Relaxed structures from a DFT study of Ru on Nb's site in Nb2O5 (C2/c)

They can include metastable forms and reference structures, such as a clean host or a free molecule. Learned potentials proposed many of the starting structures, and made any amorphous part.

A periodic cell (Nb47O120Ru, charge +1, atomic moments summing to 1.9 μB), relaxed in r2SCAN:
168
Lattice="-12.7944 0 -0.0595 -3.5454 7.3394 -10.813 -3.5454 -7.3394 -10.813" pbc="T T T"
O -17.513 -0.272 -20.894
O -7.352 0.504 -20.283
O -10.228 -0.366 -19.639
O -12.764 0.289 -19.147
O -15.63 -0.277 -18.768
O -18.152 0.393 -18.35
O -11.743 -2.079 -18.251
Nb -9.945 -1.183 -17.581
Nb -6.378 -1.18 -17.587
O -8.157 -0.448 -17.594
Nb -16.316 1.271 -17.616
Nb -12.755 1.271 -17.614
O -14.545 2.007 -17.622
O -17.368 -2.07 -16.978
O -17.361 2.803 -16.98
O -10.969 0.364 -16.933
O -13.498 -0.271 -16.462
O -7.095 -2.716 -16.422
O -7.09 2.161 -16.432
O -16.337 0.282 -16.09
O -9.936 2.726 -16.056
O -9.937 -2.165 -16.046
O -12.463 -2.797 -15.556
O -12.461 2.09 -15.563
O -6.061 -0.351 -15.55
O -8.876 -4.429 -14.88
Nb -10.665 -3.71 -14.885
Nb -7.089 -3.707 -14.887
O -15.272 -1.984 -14.916
Nb -17.06 -1.264 -14.924
Nb -13.49 -1.249 -14.929
O -8.876 0.462 -14.884
Nb -10.659 1.193 -14.884
Nb -7.088 1.184 -14.889
O -15.272 2.903 -14.924
Nb -17.057 3.628 -14.928
Nb -13.486 3.626 -14.917
O -5.281 -2.807 -14.214
O -11.684 -0.356 -14.234
O -5.288 2.089 -14.219
O -11.699 4.546 -14.231
O -14.202 0.288 -13.757
O -14.234 5.185 -13.761
O -14.217 -4.643 -13.687
O -7.801 -2.164 -13.722
O -7.811 2.728 -13.726
O -17.051 -5.173 -13.389
O -10.661 -2.717 -13.353
O -17.049 -0.275 -13.393
O -10.667 2.185 -13.353
O -17.055 4.611 -13.394
O -13.186 -2.076 -12.874
O -13.187 2.825 -12.862
O -6.775 -4.529 -12.839
O -6.775 0.362 -12.846
O -6.781 5.25 -12.843
Nb -11.37 -6.085 -12.192
Nb -7.791 -6.07 -12.179
O -9.591 -5.358 -12.173
Nb -14.155 -3.587 -12.199
Nb -4.972 -3.632 -12.166
O -15.967 -2.938 -12.184
Nb -11.352 -1.156 -12.205
Nb -7.786 -1.182 -12.187
O -9.578 -0.445 -12.185
Nb -14.201 1.271 -12.221
Nb -4.977 1.27 -12.169
O -15.984 1.996 -12.224
Nb -11.389 3.733 -12.189
Nb -7.808 3.71 -12.19
O -9.598 4.44 -12.185
Nb -14.228 6.149 -12.228
Nb -4.983 6.152 -12.168
O -12.393 0.369 -11.551
O -12.42 -4.545 -11.529
O -5.989 -2.084 -11.516
O -6.001 2.809 -11.517
O -12.424 5.283 -11.508
O -14.914 -0.283 -11.061
O -8.511 -2.726 -11.03
O -8.522 2.173 -11.022
O -14.924 4.644 -11.035
O -8.518 7.062 -11.02
O -14.935 -5.226 -10.919
O -11.382 -2.167 -10.675
O -11.377 2.74 -10.663
O -11.406 -7.063 -10.645
O -4.945 -4.622 -10.636
O -4.964 0.281 -10.636
O -4.968 5.175 -10.63
O -13.902 -2.829 -10.162
O -13.893 2.089 -10.176
O -7.457 -5.254 -10.139
O -7.487 -0.357 -10.143
O -7.487 4.533 -10.143
Nb -5.612 -6.177 -9.474
O -10.286 -4.436 -9.5
Nb -12.059 -3.695 -9.507
Nb -8.487 -3.721 -9.501
O -3.899 -1.991 -9.461
Nb -14.914 -1.257 -9.522
Nb -5.685 -1.256 -9.468
O -10.302 0.463 -9.499
Nb -12.087 1.185 -9.501
Nb -8.511 1.185 -9.489
O -3.9 2.903 -9.468
Nb -14.911 3.625 -9.517
Nb -5.688 3.628 -9.467
O -10.284 5.353 -9.465
Nb -12.049 6.061 -9.485
Nb -8.48 6.086 -9.485
Ru -14.834 -6.113 -9.411
O -13.097 -5.268 -8.878
O -13.107 -0.363 -8.853
O -13.114 4.545 -8.852
O -6.702 -2.805 -8.822
O -6.712 2.089 -8.817
O -2.806 -4.673 -8.312
O -9.223 -2.173 -8.33
O -2.834 0.279 -8.3
O -9.233 2.724 -8.319
O -2.842 5.178 -8.301
O -12.078 -2.729 -7.964
O -12.086 2.176 -7.971
O -5.659 -5.17 -7.948
O -5.681 -0.274 -7.933
O -5.681 4.612 -7.932
O -14.602 -2.098 -7.48
O -14.605 2.817 -7.48
O -8.187 -4.529 -7.448
O -8.203 0.363 -7.444
Nb -6.394 -3.632 -6.78
Nb -2.821 -3.629 -6.76
O -4.599 -2.91 -6.789
Nb -12.792 -1.175 -6.806
Nb -9.219 -1.186 -6.801
O -11.008 -0.459 -6.803
Nb -6.404 1.268 -6.769
Nb -2.83 1.271 -6.767
O -4.616 1.992 -6.767
Nb -12.799 3.716 -6.802
Nb -9.226 3.716 -6.79
O -11.014 4.441 -6.798
O -13.823 0.363 -6.159
O -7.417 -2.087 -6.119
O -7.429 2.81 -6.112
O -9.944 -2.724 -5.631
O -3.553 -0.275 -5.603
O -9.955 2.186 -5.607
O -12.796 -2.167 -5.277
O -12.799 2.732 -5.27
O -6.4 0.285 -5.233
O -2.526 -2.816 -4.754
O -8.922 -0.354 -4.742
O -2.523 2.088 -4.724
O -5.333 -1.985 -4.075
Nb -7.118 -1.261 -4.079
Nb -3.544 -1.262 -4.073
O -11.73 0.458 -4.106
Nb -13.516 1.181 -4.109
Nb -9.945 1.183 -4.086
O -1.745 -0.365 -3.405
O -8.144 2.089 -3.404
O -4.257 0.277 -2.898
O -7.121 -0.281 -2.534
O -9.651 0.361 -2.018
O -12.457 -0.445 -1.418
O -2.447 0.362 -0.696

A periodic cell (Nb47O120Ru, charge +3), relaxed in r2SCAN:
168
Lattice="-12.7944 0 -0.0595 -3.5454 7.3394 -10.813 -3.5454 -7.3394 -10.813" pbc="T T T"
O -17.559 -0.183 -20.792
O -7.294 0.538 -20.224
O -10.212 -0.354 -19.64
O -12.745 0.293 -19.158
O -15.634 -0.27 -18.779
O -18.156 0.411 -18.326
O -11.726 -2.07 -18.247
Nb -9.927 -1.189 -17.563
Nb -6.368 -1.196 -17.558
O -8.139 -0.446 -17.601
Nb -16.303 1.263 -17.605
Nb -12.746 1.264 -17.62
O -14.532 2.007 -17.631
O -17.356 -2.073 -16.962
O -17.351 2.803 -16.98
O -10.954 0.368 -16.932
O -13.49 -0.264 -16.48
O -7.087 2.145 -16.451
O -7.094 -2.722 -16.412
O -16.322 0.28 -16.081
O -9.926 2.742 -16.055
O -9.915 -2.158 -16.026
O -12.444 2.09 -15.572
O -12.448 -2.781 -15.549
O -6.047 -0.354 -15.536
O -8.873 -4.424 -14.855
Nb -10.661 -3.701 -14.87
Nb -7.086 -3.709 -14.872
O -15.253 -1.978 -14.903
Nb -17.046 -1.266 -14.908
Nb -13.479 -1.23 -14.938
O -8.86 0.463 -14.88
Nb -10.64 1.195 -14.883
Nb -7.074 1.185 -14.888
O -15.247 2.896 -14.92
Nb -17.014 3.623 -14.917
Nb -13.453 3.62 -14.932
O -5.269 -2.813 -14.191
O -11.666 -0.349 -14.226
O -5.276 2.103 -14.222
O -11.703 4.567 -14.231
O -14.183 0.308 -13.766
O -14.262 5.197 -13.808
O -14.217 -4.629 -13.675
O -7.786 -2.159 -13.71
O -7.8 2.732 -13.735
O -17.045 -5.171 -13.388
O -17.039 -0.27 -13.385
O -10.662 2.199 -13.359
O -17.036 4.624 -13.394
O -10.66 -2.707 -13.338
O -13.178 -2.044 -12.887
O -13.182 2.847 -12.866
O -6.774 -4.535 -12.814
O -6.76 0.37 -12.845
O -6.776 5.256 -12.846
Nb -14.222 6.123 -12.274
Nb -11.378 -6.085 -12.189
Nb -7.802 -6.07 -12.184
Nb -4.951 -3.631 -12.168
Nb -14.13 -3.528 -12.22
O -15.963 -2.93 -12.18
Nb -7.758 -1.17 -12.182
Nb -11.322 -1.13 -12.2
O -9.555 -0.433 -12.167
Nb -14.189 1.285 -12.226
Nb -4.962 1.281 -12.163
O -15.972 2.008 -12.221
Nb -11.377 3.737 -12.191
Nb -7.8 3.709 -12.196
O -9.589 4.448 -12.186
Nb -4.973 6.155 -12.166
O -9.603 -5.357 -12.14
O -12.381 0.382 -11.554
O -12.465 -4.551 -11.512
O -5.988 -2.109 -11.502
O -5.992 2.818 -11.516
O -12.429 5.306 -11.498
O -14.903 -0.278 -11.066
O -8.523 -2.715 -11.024
O -8.513 2.181 -11.021
O -14.905 4.689 -11.013
O -8.509 7.071 -11.01
O -14.92 -5.232 -10.865
O -11.408 -2.168 -10.676
O -11.371 2.753 -10.663
O -11.467 -7.056 -10.627
O -4.851 -4.68 -10.644
O -4.961 0.287 -10.632
O -4.962 5.189 -10.622
O -13.929 -2.848 -10.161
O -13.885 2.102 -10.177
O -7.452 -5.228 -10.115
O -7.479 -0.351 -10.136
O -7.475 4.536 -10.143
Nb -5.757 -6.097 -9.493
O -10.298 -4.423 -9.489
Nb -12.074 -3.683 -9.508
Nb -8.527 -3.643 -9.466
O -3.9 -1.984 -9.466
Nb -14.925 -1.235 -9.521
Nb -5.68 -1.236 -9.455
O -10.296 0.474 -9.498
Nb -12.082 1.192 -9.499
Nb -8.506 1.197 -9.487
O -3.886 2.913 -9.465
Nb -14.9 3.632 -9.508
Nb -5.677 3.631 -9.463
Nb -12.004 6.034 -9.479
Nb -8.455 6.076 -9.482
Ru -14.912 -6.086 -9.369
O -10.261 5.33 -9.449
O -13.149 -5.271 -8.872
O -13.105 -0.362 -8.853
O -6.704 -2.794 -8.813
O -6.702 2.094 -8.808
O -13.1 4.55 -8.849
O -2.775 -4.691 -8.312
O -9.23 -2.144 -8.317
O -2.835 0.288 -8.299
O -9.22 2.732 -8.31
O -2.822 5.197 -8.295
O -12.085 -2.72 -7.967
O -12.081 2.179 -7.968
O -5.629 -5.164 -7.949
O -5.674 -0.268 -7.914
O -5.674 4.619 -7.929
O -14.609 -2.099 -7.482
O -14.6 2.828 -7.482
O -8.158 -4.524 -7.447
O -8.198 0.375 -7.43
Nb -6.422 -3.603 -6.763
O -4.584 -2.924 -6.827
Nb -12.79 -1.16 -6.808
Nb -9.227 -1.144 -6.771
O -11.01 -0.434 -6.791
Nb -6.397 1.284 -6.759
Nb -2.825 1.287 -6.765
O -4.609 2.004 -6.755
Nb -12.783 3.717 -6.794
Nb -9.215 3.726 -6.784
O -11.003 4.451 -6.794
Nb -2.813 -3.559 -6.638
O -13.824 0.366 -6.161
O -7.41 -2.065 -6.108
O -7.421 2.821 -6.097
O -9.927 -2.719 -5.641
O -3.548 -0.274 -5.599
O -9.948 2.201 -5.597
O -12.808 -2.167 -5.284
O -12.788 2.73 -5.265
O -6.398 0.3 -5.219
O -2.535 -2.819 -4.76
O -8.918 -0.34 -4.737
O -2.52 2.091 -4.719
O -5.329 -1.978 -4.079
Nb -7.111 -1.237 -4.067
O -11.726 0.458 -4.099
Nb -13.509 1.185 -4.11
Nb -9.951 1.204 -4.075
Nb -3.554 -1.221 -4.048
O -1.747 -0.36 -3.404
O -8.144 2.096 -3.376
O -4.288 0.299 -2.916
O -7.117 -0.275 -2.506
O -9.656 0.359 -2.013
O -12.444 -0.428 -1.37
O -2.455 0.364 -0.706

A periodic cell (Nb47O120Ru, charge -2, atomic moments summing to 1 μB), relaxed in r2SCAN:
168
Lattice="-12.7944 0 -0.0595 -3.5454 7.3394 -10.813 -3.5454 -7.3394 -10.813" pbc="T T T"
O -17.414 -0.392 -21.014
O -7.423 0.505 -20.293
O -10.259 -0.387 -19.621
O -12.795 0.266 -19.106
O -15.636 -0.283 -18.758
O -11.764 -2.096 -18.255
O -18.151 0.35 -18.25
Nb -9.969 -1.17 -17.604
Nb -6.4 -1.189 -17.59
O -8.18 -0.452 -17.59
Nb -12.79 1.248 -17.567
Nb -16.358 1.267 -17.61
O -14.571 1.985 -17.578
O -17.379 -2.087 -16.969
O -17.37 2.809 -16.956
O -10.98 0.358 -16.918
O -7.1 -2.729 -16.416
O -13.487 -0.291 -16.385
O -7.105 2.161 -16.412
O -9.955 -2.179 -16.075
O -16.351 0.28 -16.073
O -9.948 2.709 -16.035
O -12.473 -2.835 -15.566
O -6.085 -0.368 -15.532
O -12.477 2.096 -15.53
O -8.875 -4.454 -14.906
Nb -10.662 -3.718 -14.902
Nb -7.098 -3.719 -14.881
O -15.299 -2.009 -14.926
Nb -17.074 -1.269 -14.925
Nb -13.501 -1.321 -14.857
O -8.892 0.453 -14.879
Nb -10.688 1.181 -14.864
Nb -7.109 1.173 -14.879
O -15.289 2.901 -14.892
Nb -17.075 3.622 -14.918
Nb -13.509 3.655 -14.867
O -5.299 -2.811 -14.218
O -11.7 -0.369 -14.236
O -5.301 2.077 -14.208
O -11.678 4.517 -14.222
O -14.185 -4.637 -13.766
O -7.825 -2.18 -13.721
O -14.229 0.259 -13.729
O -7.82 2.724 -13.715
O -14.183 5.163 -13.682
O -17.056 -5.169 -13.397
O -10.642 -2.749 -13.364
O -17.071 -0.287 -13.388
O -17.07 4.603 -13.378
O -10.662 2.158 -13.329
O -13.176 -2.118 -12.858
O -6.785 -4.535 -12.849
O -6.806 0.353 -12.832
O -13.183 2.793 -12.842
O -6.792 5.251 -12.832
Nb -11.369 -6.073 -12.195
Nb -7.802 -6.068 -12.174
O -9.579 -5.346 -12.203
Nb -4.981 -3.611 -12.165
O -16.002 -2.892 -12.219
Nb -11.466 -1.244 -12.196
Nb -7.863 -1.188 -12.185
O -9.637 -0.496 -12.211
Nb -14.215 1.252 -12.204
Nb -5 1.251 -12.165
O -16.006 1.976 -12.213
Nb -11.391 3.716 -12.173
Nb -7.815 3.708 -12.178
O -9.596 4.432 -12.181
Nb -4.991 6.149 -12.166
Nb -14.224 6.223 -12.154
Nb -14.284 -3.809 -12.094
O -12.339 -4.525 -11.533
O -6.018 -2.082 -11.512
O -12.415 0.353 -11.528
O -6.012 2.801 -11.515
O -12.401 5.245 -11.536
O -14.876 -5.195 -11.033
O -8.533 -2.731 -11.015
O -14.932 -0.284 -11.038
O -8.534 2.153 -11.027
O -14.942 4.609 -11.049
O -8.524 7.062 -11.02
O -11.344 -7.056 -10.663
O -4.978 -4.605 -10.642
O -11.365 -2.166 -10.631
O -4.985 0.271 -10.63
O -11.375 2.72 -10.643
O -4.979 5.165 -10.629
O -7.502 -5.254 -10.158
O -13.886 -2.812 -10.151
O -13.902 2.075 -10.162
O -7.51 -0.371 -10.143
O -7.507 4.523 -10.138
Nb -5.596 -6.206 -9.487
O -10.287 -4.455 -9.471
Nb -12.071 -3.726 -9.482
Nb -8.501 -3.746 -9.489
O -3.913 -2.001 -9.462
Nb -14.913 -1.287 -9.512
Nb -5.702 -1.287 -9.477
O -10.31 0.445 -9.486
Nb -12.095 1.169 -9.499
Nb -8.525 1.17 -9.489
O -3.919 2.896 -9.467
Nb -14.924 3.622 -9.524
Nb -5.705 3.624 -9.466
O -10.319 5.377 -9.506
Nb -12.142 6.105 -9.5
Nb -8.535 6.081 -9.482
Ru -14.822 -6.143 -9.332
O -13.059 -5.253 -8.848
O -6.722 -2.815 -8.816
O -13.116 -0.369 -8.842
O -6.722 2.074 -8.826
O -13.125 4.521 -8.84
O -2.807 -4.626 -8.301
O -9.239 -2.179 -8.313
O -2.846 0.271 -8.298
O -9.244 2.724 -8.341
O -2.86 5.164 -8.307
O -12.094 2.159 -7.964
O -5.683 -5.173 -7.936
O -12.078 -2.731 -7.939
O -5.695 -0.285 -7.95
O -5.688 4.594 -7.928
O -14.607 -2.083 -7.472
O -14.617 2.804 -7.47
O -8.228 -4.551 -7.432
O -8.212 0.356 -7.448
Nb -6.394 -3.684 -6.784
Nb -2.843 -3.639 -6.779
O -4.633 -2.908 -6.773
Nb -12.792 -1.197 -6.798
Nb -9.215 -1.202 -6.782
O -11.013 -0.468 -6.789
Nb -6.408 1.252 -6.78
Nb -2.833 1.254 -6.765
O -4.621 1.98 -6.776
Nb -12.812 3.713 -6.811
Nb -9.239 3.698 -6.798
O -11.023 4.43 -6.801
O -13.831 0.354 -6.153
O -7.433 -2.109 -6.123
O -7.43 2.797 -6.14
O -9.95 2.148 -5.659
O -9.967 -2.72 -5.601
O -3.564 -0.284 -5.603
O -12.802 -2.169 -5.252
O -12.807 2.717 -5.279
O -6.393 0.267 -5.248
O -2.532 -2.813 -4.717
O -8.916 -0.36 -4.734
O -2.53 2.077 -4.72
O -5.339 -1.995 -4.073
Nb -7.138 -1.272 -4.082
Nb -3.561 -1.27 -4.068
O -11.736 0.444 -4.114
Nb -13.519 1.173 -4.109
Nb -9.96 1.209 -4.088
O -1.748 -0.369 -3.397
O -8.121 2.071 -3.443
O -4.257 0.269 -2.895
O -7.1 -0.29 -2.548
O -9.622 0.367 -2.051
O -12.468 -0.444 -1.44
O -2.454 0.356 -0.694

A periodic cell (Nb47O120Ru, atomic moments summing to 2.8 μB), relaxed in r2SCAN:
168
Lattice="-12.7944 0 -0.0595 -3.5454 7.3394 -10.813 -3.5454 -7.3394 -10.813" pbc="T T T"
O -17.456 -0.318 -20.975
O -7.355 0.509 -20.286
O -10.237 -0.363 -19.639
O -12.773 0.284 -19.13
O -15.63 -0.267 -18.769
O -11.754 -2.081 -18.258
O -18.153 0.383 -18.326
Nb -9.952 -1.176 -17.592
Nb -6.38 -1.175 -17.59
O -8.164 -0.448 -17.593
Nb -16.33 1.268 -17.609
Nb -12.768 1.267 -17.595
O -14.557 2.002 -17.609
O -17.373 -2.071 -16.976
O -17.366 2.806 -16.977
O -10.974 0.364 -16.927
O -7.097 -2.715 -16.42
O -13.497 -0.279 -16.431
O -7.096 2.164 -16.428
O -9.946 -2.164 -16.06
O -16.343 0.282 -16.082
O -9.943 2.72 -16.052
O -12.468 -2.809 -15.561
O -12.47 2.093 -15.55
O -6.07 -0.353 -15.546
O -8.877 -4.435 -14.893
Nb -10.664 -3.71 -14.894
Nb -7.093 -3.709 -14.889
O -15.284 -1.993 -14.918
Nb -17.068 -1.267 -14.922
Nb -13.496 -1.274 -14.902
O -8.884 0.46 -14.884
Nb -10.673 1.187 -14.877
Nb -7.097 1.185 -14.888
O -15.278 2.904 -14.915
Nb -17.064 3.627 -14.927
Nb -13.495 3.643 -14.897
O -5.291 -2.805 -14.215
O -11.694 -0.364 -14.23
O -5.294 2.086 -14.217
O -11.687 4.538 -14.232
O -14.213 -4.641 -13.718
O -7.813 -2.168 -13.722
O -14.212 0.271 -13.742
O -7.815 2.726 -13.722
O -14.207 5.18 -13.723
O -17.053 -5.166 -13.396
O -10.658 -2.724 -13.359
O -17.057 -0.277 -13.391
O -17.057 4.611 -13.393
O -10.664 2.177 -13.348
O -13.192 -2.116 -12.851
O -13.182 2.812 -12.857
O -6.778 -4.529 -12.844
O -6.787 0.359 -12.842
O -6.784 5.252 -12.843
Nb -11.363 -6.076 -12.199
Nb -7.792 -6.07 -12.18
O -9.578 -5.346 -12.19
Nb -14.201 -3.668 -12.171
Nb -4.977 -3.625 -12.165
O -15.981 -2.919 -12.203
Nb -11.389 -1.189 -12.197
Nb -7.81 -1.183 -12.188
O -9.601 -0.465 -12.189
Nb -14.204 1.267 -12.215
Nb -4.984 1.267 -12.168
O -15.99 1.991 -12.221
Nb -11.387 3.729 -12.183
Nb -7.81 3.714 -12.188
O -9.596 4.441 -12.186
Nb -14.219 6.196 -12.197
Nb -4.983 6.154 -12.17
O -12.386 -4.535 -11.53
O -6 -2.082 -11.517
O -12.4 0.36 -11.544
O -6.005 2.811 -11.518
O -12.412 5.271 -11.528
O -14.918 -0.281 -11.052
O -14.905 -5.214 -10.975
O -8.516 -2.732 -11.024
O -8.527 2.168 -11.025
O -14.927 4.635 -11.043
O -8.518 7.066 -11.021
O -11.362 -7.051 -10.661
O -11.368 -2.17 -10.654
O -11.374 2.732 -10.658
O -4.96 -4.617 -10.639
O -4.975 0.283 -10.636
O -4.972 5.176 -10.631
O -13.887 -2.818 -10.155
O -13.894 2.086 -10.173
O -7.467 -5.256 -10.14
O -7.496 -0.362 -10.143
O -7.5 4.532 -10.142
Nb -5.611 -6.183 -9.475
O -10.29 -4.444 -9.492
Nb -12.066 -3.706 -9.504
Nb -8.494 -3.73 -9.497
O -3.905 -1.988 -9.469
Nb -14.912 -1.268 -9.52
Nb -5.693 -1.264 -9.471
O -10.305 0.456 -9.497
Nb -12.09 1.181 -9.5
Nb -8.518 1.182 -9.491
O -3.909 2.905 -9.471
Nb -14.916 3.629 -9.525
Nb -5.696 3.631 -9.471
O -10.314 5.382 -9.493
Nb -12.114 6.097 -9.499
Nb -8.518 6.081 -9.489
Ru -14.834 -6.114 -9.401
O -13.101 -5.271 -8.87
O -6.707 -2.81 -8.819
O -13.109 -0.362 -8.85
O -6.716 2.087 -8.822
O -13.119 4.541 -8.848
O -2.811 -4.617 -8.331
O -9.226 -2.181 -8.326
O -2.835 0.276 -8.301
O -9.239 2.726 -8.328
O -2.852 5.169 -8.297
O -12.079 -2.733 -7.962
O -12.083 2.174 -7.969
O -5.665 -5.171 -7.948
O -5.684 -0.275 -7.938
O -5.687 4.614 -7.936
O -14.601 -2.086 -7.475
O -14.606 2.812 -7.479
O -8.199 -4.538 -7.442
O -8.207 0.36 -7.447
Nb -6.394 -3.642 -6.778
Nb -2.825 -3.634 -6.781
O -4.607 -2.91 -6.781
Nb -12.798 -1.179 -6.804
Nb -9.221 -1.189 -6.8
O -11.01 -0.463 -6.804
Nb -6.405 1.267 -6.775
Nb -2.831 1.269 -6.77
O -4.618 1.992 -6.772
Nb -12.804 3.718 -6.808
Nb -9.23 3.716 -6.796
O -11.016 4.441 -6.799
O -13.822 0.364 -6.158
O -7.419 -2.093 -6.125
O -7.428 2.811 -6.126
O -9.948 -2.721 -5.622
O -3.553 -0.276 -5.606
O -9.95 2.176 -5.628
O -12.795 -2.169 -5.273
O -12.8 2.73 -5.277
O -6.398 0.281 -5.243
O -8.917 -0.36 -4.751
O -2.526 -2.812 -4.742
O -2.524 2.087 -4.725
O -5.33 -1.991 -4.079
Nb -7.117 -1.267 -4.082
Nb -3.545 -1.264 -4.077
O -11.728 0.458 -4.112
Nb -13.516 1.181 -4.111
Nb -9.942 1.182 -4.099
O -1.744 -0.363 -3.405
O -8.138 2.09 -3.428
O -4.255 0.275 -2.9
O -7.102 -0.277 -2.548
O -9.624 0.368 -2.054
O -12.459 -0.441 -1.432
O -2.443 0.364 -0.698

A periodic cell (Nb47O120Ru, charge +2, atomic moments summing to 0.9 μB), relaxed in r2SCAN:
168
Lattice="-12.7944 0 -0.0595 -3.5454 7.3394 -10.813 -3.5454 -7.3394 -10.813" pbc="T T T"
O -17.531 -0.196 -20.828
O -7.332 0.555 -20.241
O -10.216 -0.365 -19.639
O -12.753 0.283 -19.154
O -15.625 -0.279 -18.784
O -18.15 0.387 -18.321
O -11.729 -2.083 -18.244
Nb -9.935 -1.197 -17.562
Nb -6.375 -1.19 -17.571
O -8.151 -0.455 -17.583
Nb -16.313 1.251 -17.61
Nb -12.753 1.258 -17.617
O -14.538 1.995 -17.632
O -17.364 -2.082 -16.967
O -17.352 2.795 -16.98
O -10.96 0.356 -16.928
O -13.49 -0.278 -16.468
O -7.094 -2.727 -16.415
O -7.088 2.151 -16.433
O -16.325 0.272 -16.082
O -9.931 2.727 -16.054
O -9.922 -2.17 -16.027
O -12.453 -2.797 -15.55
O -12.452 2.078 -15.569
O -6.054 -0.36 -15.536
O -8.876 -4.435 -14.866
Nb -10.663 -3.715 -14.875
Nb -7.089 -3.714 -14.88
O -15.263 -1.99 -14.911
Nb -17.054 -1.271 -14.914
Nb -13.486 -1.251 -14.929
O -8.867 0.455 -14.876
Nb -10.646 1.183 -14.886
Nb -7.078 1.178 -14.884
O -15.259 2.891 -14.927
Nb -17.037 3.619 -14.925
Nb -13.468 3.608 -14.932
O -5.279 -2.814 -14.205
O -11.674 -0.361 -14.227
O -5.283 2.088 -14.217
O -11.703 4.551 -14.232
O -14.191 0.292 -13.762
O -14.255 5.187 -13.804
O -14.217 -4.644 -13.685
O -7.796 -2.164 -13.717
O -7.808 2.724 -13.728
O -17.052 -5.177 -13.383
O -17.045 -0.279 -13.385
O -10.667 2.183 -13.358
O -17.045 4.609 -13.395
O -10.662 -2.72 -13.343
O -13.187 -2.073 -12.876
O -13.188 2.833 -12.867
O -6.778 -4.533 -12.829
O -6.77 0.363 -12.84
O -6.776 5.245 -12.844
Nb -14.219 6.119 -12.271
Nb -11.375 -6.086 -12.187
Nb -7.789 -6.077 -12.184
O -9.595 -5.371 -12.152
Nb -14.152 -3.573 -12.206
Nb -4.965 -3.629 -12.169
O -15.97 -2.93 -12.187
Nb -7.773 -1.182 -12.184
Nb -11.338 -1.146 -12.208
O -9.57 -0.444 -12.174
Nb -14.196 1.273 -12.224
Nb -4.969 1.27 -12.164
O -15.977 1.997 -12.224
Nb -11.381 3.725 -12.197
Nb -7.802 3.703 -12.192
O -9.595 4.435 -12.188
Nb -4.974 6.147 -12.168
O -12.388 0.371 -11.554
O -12.435 -4.55 -11.525
O -5.992 -2.09 -11.512
O -5.996 2.807 -11.515
O -12.422 5.291 -11.5
O -14.911 -0.282 -11.063
O -8.516 -2.728 -11.026
O -8.516 2.173 -11.019
O -14.901 4.68 -11.012
O -8.51 7.053 -11.019
O -14.967 -5.237 -10.918
O -11.392 -2.166 -10.674
O -11.374 2.74 -10.667
O -11.448 -7.07 -10.631
O -4.929 -4.625 -10.633
O -4.963 0.281 -10.63
O -4.961 5.177 -10.624
O -13.915 -2.837 -10.163
O -13.888 2.093 -10.178
O -7.454 -5.253 -10.125
O -7.485 -0.359 -10.138
O -7.474 4.527 -10.142
Nb -5.672 -6.139 -9.483
O -10.292 -4.434 -9.495
Nb -12.06 -3.68 -9.515
Nb -8.499 -3.698 -9.488
O -3.899 -1.989 -9.463
Nb -14.918 -1.25 -9.522
Nb -5.683 -1.252 -9.462
O -10.298 0.465 -9.499
Nb -12.083 1.183 -9.5
Nb -8.507 1.185 -9.487
O -3.888 2.904 -9.47
Nb -14.901 3.625 -9.507
Nb -5.678 3.623 -9.464
Nb -11.99 6.022 -9.481
Nb -8.443 6.081 -9.482
Ru -14.859 -6.109 -9.394
O -10.249 5.317 -9.441
O -13.133 -5.268 -8.88
O -13.106 -0.366 -8.854
O -6.703 -2.806 -8.816
O -6.705 2.085 -8.812
O -13.098 4.542 -8.85
O -2.766 -4.687 -8.305
O -9.221 -2.169 -8.324
O -2.831 0.28 -8.297
O -9.224 2.72 -8.312
O -2.833 5.183 -8.297
O -12.084 -2.73 -7.965
O -12.083 2.171 -7.969
O -5.637 -5.168 -7.949
O -5.678 -0.277 -7.923
O -5.675 4.609 -7.928
O -14.606 -2.1 -7.475
O -14.602 2.82 -7.482
O -8.167 -4.537 -7.446
O -8.198 0.363 -7.439
Nb -6.41 -3.619 -6.767
O -4.592 -2.921 -6.802
Nb -12.792 -1.171 -6.804
Nb -9.222 -1.174 -6.791
O -11.008 -0.454 -6.802
Nb -6.401 1.269 -6.764
Nb -2.828 1.273 -6.764
O -4.612 1.992 -6.762
Nb -12.791 3.711 -6.793
Nb -9.219 3.715 -6.786
O -11.007 4.44 -6.794
Nb -2.817 -3.607 -6.712
O -13.822 0.362 -6.159
O -7.412 -2.08 -6.113
O -7.424 2.808 -6.102
O -9.931 -2.733 -5.642
O -3.55 -0.278 -5.599
O -9.95 2.189 -5.602
O -12.799 -2.171 -5.278
O -12.791 2.724 -5.265
O -6.397 0.287 -5.225
O -2.527 -2.826 -4.76
O -8.918 -0.352 -4.741
O -2.52 2.085 -4.721
O -5.33 -1.985 -4.075
Nb -7.114 -1.252 -4.071
Nb -3.544 -1.256 -4.065
O -11.729 0.452 -4.104
Nb -13.513 1.179 -4.105
Nb -9.948 1.188 -4.083
O -1.744 -0.37 -3.406
O -8.142 2.081 -3.387
O -4.265 0.28 -2.906
O -7.119 -0.284 -2.518
O -9.653 0.351 -2.016
O -12.444 -0.45 -1.391
O -2.445 0.359 -0.701
